Relaxed structures: NaInB2C2

Hydrostatic pressure was applied to NaInB2C2. The atoms and the lattice relaxed at each pressure.

NaInB2C2 (P-3m1), at 1.5 GPa, relaxed in PBEsol (GPAW):
{"group": "P-3m1", "cell": {"a": 2.814, "c": 9.351}, "sites": [["B", "2d", "1/3", "2/3", 0.276], ["C", "2d", "1/3", "2/3", 0.7206], ["In", "1a", 0, 0, 0], ["Na", "1b", 0, 0, 0.5]]}

NaInB2C2 (P-3m1), at 3 GPa, relaxed in PBEsol (GPAW):
{"group": "P-3m1", "cell": {"a": 2.808, "c": 9.276}, "sites": [["B", "2d", "1/3", "2/3", 0.2756], ["C", "2d", "1/3", "2/3", 0.7209], ["In", "1a", 0, 0, 0], ["Na", "1b", 0, 0, 0.5]]}

NaInB2C2 (P-3m1), at 6 GPa, relaxed in PBEsol (GPAW):
{"group": "P-3m1", "cell": {"a": 2.796, "c": 9.141}, "sites": [["B", "2d", "1/3", "2/3", 0.2751], ["C", "2d", "1/3", "2/3", 0.7213], ["In", "1a", 0, 0, 0], ["Na", "1b", 0, 0, 0.5]]}
